Relaxed structures: Zn8S3Se5

One point defect at a time was put into Zn8S3Se5: S vacancy (site 1 of 3); Se vacancy (site 4 of 5). The perfect cell has 48 atoms. Its lattice was held, and the atoms relaxed.

Zn8S3Se5 (R3m), relaxed in HSE06:
{"group": "R3m", "cell": {"a": 3.958, "c": 77.575}, "sites": [["S", "3a", 0, 0, 0.1555], ["S", "3a", 0, 0, 0.281], ["S", "3a", 0, 0, 0.7826], ["Se", "3a", 0, 0, 0.0316], ["Se", "3a", 0, 0, 0.4078], ["Se", "3a", 0, 0, 0.5299], ["Se", "3a", 0, 0, 0.6553], ["Se", "3a", 0, 0, 0.9061], ["Zn", "3a", 0, 0, 0.1252], ["Zn", "3a", 0, 0, 0.2507], ["Zn", "3a", 0, 0, 0.3761], ["Zn", "3a", 0, 0, 0.4981], ["Zn", "3a", 0, 0, 0.6235], ["Zn", "3a", 0, 0, 0.7523], ["Zn", "3a", 0, 0, 0.8744], ["Zn", "3a", 0, 0, 0.9998]]}

A neutral S vacancy (site 1 of 3) in Zn8S3Se5 (R3m), 48-atom cell, relaxed in HSE06:
47
Lattice="-5.9374 3.428 0 0 6.856 0 -1.9791 -1.1427 -25.8582" pbc="T T T"
Zn -5.795 5.796 -25.819
Zn -7.795 2.285 -25.712
Zn -3.898 2.391 -25.712
Se -7.811 4.631 -24.973
Se -5.801 1.164 -24.797
Se -3.872 4.678 -24.797
Zn -7.416 4.859 -22.618
Zn -4.002 4.896 -22.26
Zn -5.677 7.798 -22.26
S -5.843 3.408 -21.759
S -1.949 3.52 -21.759
Zn -4.187 6.724 -20.006
Zn -2.096 3.346 -19.405
Zn -6.066 3.368 -19.405
Se -4.088 2.098 -18.732
Se -2.206 5.695 -18.732
Se -6.015 5.669 -18.627
Zn -4.059 2.181 -16.247
Zn -6.013 5.67 -16.167
Zn -2.12 5.678 -16.247
Se -2.071 1.09 -15.32
Se -4.048 4.482 -15.331
Se -6.059 7.966 -15.331
Zn -2.041 1.107 -12.841
Zn -4.012 4.529 -12.85
Zn -6.001 7.973 -12.85
S -5.992 3.399 -12.096
S -2.032 3.395 -12.096
S -4.018 6.821 -12.107
Zn -5.959 3.415 -9.734
Zn -2.002 3.416 -9.734
Zn -3.982 6.842 -9.742
S -3.976 2.272 -8.986
S -5.955 5.703 -8.987
S -1.999 5.705 -8.986
Zn -3.94 2.292 -6.629
Zn -5.92 5.723 -6.632
Zn -1.964 5.726 -6.629
Se -1.953 1.158 -5.726
Se -3.939 4.58 -5.735
Se -5.92 8.011 -5.735
Zn -3.898 4.593 -3.263
Zn -5.888 8.04 -3.263
Zn -1.9 1.188 -3.249
Se -3.889 6.896 -2.408
Se -5.866 3.456 -2.343
Se -1.919 3.476 -2.343

A neutral S vacancy (site 1 of 3) in Zn8S3Se5 (R3m), 48-atom cell, relaxed in PBEsol:
47
Lattice="-5.8645 3.3859 0 0 6.7717 0 -1.9548 -1.1286 -25.5585" pbc="T T T"
Zn -5.719 5.727 -25.509
Zn -7.694 2.25 -25.398
Zn -3.853 2.369 -25.398
Se -7.715 4.575 -24.682
Se -5.724 1.148 -24.479
Se -3.823 4.627 -24.479
Zn -7.309 4.809 -22.351
Zn -3.954 4.872 -21.967
Zn -5.577 7.683 -21.967
S -5.755 3.362 -21.503
S -1.921 3.493 -21.503
Zn -4.143 6.637 -19.842
Zn -6.001 3.325 -19.183
Zn -2.076 3.298 -19.183
Se -4.046 2.049 -18.534
Se -2.204 5.63 -18.534
Se -5.93 5.605 -18.421
Zn -4.011 2.145 -16.075
Zn -2.103 5.612 -16.075
Zn -5.935 5.602 -15.989
Se -3.998 4.418 -15.161
Se -5.992 7.872 -15.161
Se -2.043 1.078 -15.148
Zn -2.015 1.094 -12.694
Zn -3.962 4.472 -12.704
Zn -5.928 7.876 -12.704
S -5.919 3.357 -11.96
S -2.007 3.353 -11.96
S -3.97 6.737 -11.976
Zn -5.886 3.372 -9.623
Zn -1.977 3.374 -9.623
Zn -3.934 6.758 -9.635
S -3.928 2.243 -8.887
S -5.883 5.633 -8.889
S -1.976 5.634 -8.887
Zn -3.892 2.261 -6.557
Zn -5.849 5.652 -6.562
Zn -1.942 5.656 -6.557
Se -1.93 1.143 -5.654
Se -3.893 4.522 -5.666
Se -5.85 7.911 -5.666
Zn -1.875 1.175 -3.203
Zn -3.852 4.535 -3.222
Zn -5.818 7.94 -3.222
Se -3.843 6.81 -2.373
Se -5.794 3.411 -2.301
Se -1.898 3.435 -2.301

A neutral S vacancy (site 1 of 3) in Zn8S3Se5 (R3m), 48-atom cell, relaxed in r2SCAN:
47
Lattice="-5.8971 3.4047 0 0 6.8094 0 -1.9657 -1.1349 -25.7147" pbc="T T T"
Zn -5.75 5.759 -25.67
Zn -7.738 2.266 -25.56
Zn -3.872 2.38 -25.56
Se -7.758 4.6 -24.832
Se -5.757 1.156 -24.642
Se -3.844 4.65 -24.642
Zn -7.358 4.831 -22.492
Zn -3.977 4.891 -22.113
Zn -5.615 7.729 -22.113
S -5.798 3.385 -21.635
S -1.933 3.5 -21.635
Zn -4.164 6.675 -19.948
Zn -6.031 3.344 -19.298
Zn -2.085 3.319 -19.298
Se -4.065 2.071 -18.639
Se -2.204 5.658 -18.639
Se -5.968 5.633 -18.53
Zn -4.034 2.16 -16.168
Zn -2.112 5.641 -16.168
Zn -5.971 5.632 -16.085
Se -4.022 4.446 -15.252
Se -6.023 7.913 -15.252
Se -2.057 1.082 -15.239
Zn -2.028 1.099 -12.773
Zn -3.986 4.496 -12.782
Zn -5.962 7.919 -12.782
S -5.953 3.375 -12.031
S -2.019 3.371 -12.031
S -3.993 6.774 -12.044
Zn -5.919 3.391 -9.681
Zn -1.989 3.392 -9.681
Zn -3.956 6.795 -9.692
S -3.95 2.256 -8.937
S -5.915 5.664 -8.938
S -1.987 5.666 -8.937
Zn -3.913 2.275 -6.593
Zn -5.881 5.684 -6.597
Zn -1.952 5.688 -6.593
Se -1.94 1.15 -5.69
Se -3.913 4.548 -5.7
Se -5.88 7.956 -5.7
Zn -1.885 1.181 -3.226
Zn -3.871 4.562 -3.243
Zn -5.848 7.985 -3.243
Se -3.862 6.849 -2.389
Se -5.825 3.432 -2.321
Se -1.906 3.454 -2.321

A neutral Se vacancy (site 4 of 5) in Zn8S3Se5 (R3m), 48-atom cell, relaxed in HSE06:
47
Lattice="-5.9374 3.428 0 0 6.856 0 -1.9791 -1.1427 -25.8582" pbc="T T T"
Se -2.064 1.059 -25.078
Se -4.073 4.539 -25.078
Se -6.017 7.952 -25.069
Zn -2.031 1.103 -22.588
Zn -4.018 4.545 -22.588
Zn -5.993 7.966 -22.582
S -5.988 3.398 -21.834
S -2.034 3.396 -21.847
S -4.01 6.828 -21.834
Zn -5.959 3.417 -19.471
Zn -2.001 3.415 -19.481
Zn -3.979 6.843 -19.471
Se -3.974 2.276 -18.576
Se -5.957 5.705 -18.574
Se -1.996 5.701 -18.574
Zn -3.936 2.298 -16.097
Zn -5.917 5.729 -16.092
Zn -1.955 5.723 -16.092
Se -1.955 1.155 -15.203
Se -3.936 4.585 -15.203
Se -5.907 8.016 -15.193
Zn -1.919 1.167 -12.716
Zn -3.907 4.61 -12.716
Zn -5.862 8.042 -12.7
S -1.912 3.467 -12.005
S -5.879 3.478 -11.943
S -3.886 6.881 -11.943
Zn -1.842 3.507 -9.662
Zn -5.887 3.522 -9.559
Zn -3.852 6.853 -9.559
S -3.871 2.336 -8.957
S -1.845 5.721 -8.783
S -5.863 5.826 -8.783
Zn -3.59 2.498 -6.697
Zn -1.596 5.392 -6.359
Zn -6.024 6.206 -6.359
Se -1.877 1.082 -5.77
Se -3.96 4.689 -5.77
Zn -6.142 7.88 -3.854
Zn -2.108 1.079 -3.32
Zn -4.077 4.491 -3.32
Se -4.175 6.835 -2.621
Se -6.064 10.107 -2.621
Se -2.053 3.385 -2.545
Zn -2.044 3.391 -0.073
Zn -4.092 6.825 -0.131
Zn -0.094 6.755 -0.131

A neutral Se vacancy (site 4 of 5) in Zn8S3Se5 (R3m), 48-atom cell, relaxed in PBEsol:
47
Lattice="-5.8645 3.3859 0 0 6.7717 0 -1.9548 -1.1286 -25.5585" pbc="T T T"
Se -2.04 1.036 -24.799
Se -4.032 4.487 -24.799
Se -5.941 7.856 -24.79
Zn -2.006 1.088 -22.334
Zn -3.97 4.491 -22.334
Zn -5.919 7.869 -22.327
S -5.914 3.356 -21.587
S -2.01 3.354 -21.605
S -3.961 6.744 -21.587
Zn -5.886 3.375 -19.252
Zn -1.976 3.373 -19.267
Zn -3.929 6.759 -19.252
Se -3.925 2.248 -18.359
Se -5.885 5.636 -18.356
Se -1.971 5.629 -18.356
Zn -3.888 2.27 -15.908
Zn -5.846 5.66 -15.902
Zn -1.93 5.651 -15.902
Se -1.932 1.14 -15.015
Se -3.889 4.529 -15.015
Se -5.833 7.918 -15.001
Zn -1.896 1.153 -12.553
Zn -3.859 4.553 -12.553
Zn -5.787 7.945 -12.532
S -1.888 3.424 -11.853
S -5.808 3.438 -11.786
S -3.836 6.795 -11.786
Zn -1.818 3.465 -9.534
Zn -5.814 3.485 -9.427
Zn -3.798 6.765 -9.427
S -3.822 2.308 -8.853
S -1.815 5.65 -8.653
S -5.789 5.761 -8.653
Zn -3.537 2.472 -6.615
Zn -1.543 5.3 -6.259
Zn -5.956 6.171 -6.259
Se -1.834 1.064 -5.701
Se -3.906 4.651 -5.701
Zn -6.082 7.775 -3.914
Zn -2.092 1.061 -3.278
Zn -4.037 4.429 -3.278
Se -4.154 6.757 -2.615
Se -5.999 9.953 -2.615
Se -2.017 3.35 -2.534
Zn -4.053 6.744 -0.153
Zn -0.095 6.661 -0.153
Zn -2.014 3.352 -0.089

A neutral Se vacancy (site 4 of 5) in Zn8S3Se5 (R3m), 48-atom cell, relaxed in r2SCAN:
47
Lattice="-5.8971 3.4047 0 0 6.8094 0 -1.9657 -1.1349 -25.7147" pbc="T T T"
Se -2.053 1.046 -24.945
Se -4.052 4.508 -24.945
Se -5.979 7.897 -24.936
Zn -2.019 1.094 -22.469
Zn -3.994 4.514 -22.469
Zn -5.954 7.911 -22.462
S -5.949 3.373 -21.715
S -2.023 3.372 -21.73
S -3.984 6.78 -21.715
Zn -5.919 3.393 -19.367
Zn -1.988 3.392 -19.379
Zn -3.952 6.796 -19.367
Se -3.948 2.26 -18.472
Se -5.917 5.667 -18.47
Se -1.983 5.661 -18.47
Zn -3.908 2.283 -16.008
Zn -5.877 5.692 -16.002
Zn -1.941 5.683 -16.002
Se -1.941 1.147 -15.113
Se -3.909 4.555 -15.113
Se -5.865 7.963 -15.101
Zn -1.905 1.16 -12.64
Zn -3.879 4.58 -12.64
Zn -5.818 7.99 -12.621
S -1.897 3.445 -11.932
S -5.838 3.458 -11.866
S -3.856 6.834 -11.866
Zn -1.824 3.486 -9.603
Zn -5.845 3.504 -9.494
Zn -3.819 6.804 -9.494
S -3.842 2.322 -8.906
S -1.825 5.681 -8.716
S -5.821 5.793 -8.716
Zn -3.552 2.489 -6.663
Zn -1.558 5.332 -6.3
Zn -5.99 6.199 -6.3
Se -1.857 1.075 -5.736
Se -3.929 4.664 -5.736
Zn -6.113 7.82 -3.897
Zn -2.101 1.069 -3.299
Zn -4.057 4.455 -3.299
Se -4.164 6.79 -2.619
Se -6.03 10.023 -2.619
Se -2.037 3.363 -2.539
Zn -2.031 3.367 -0.082
Zn -0.097 6.703 -0.144
Zn -4.073 6.778 -0.144
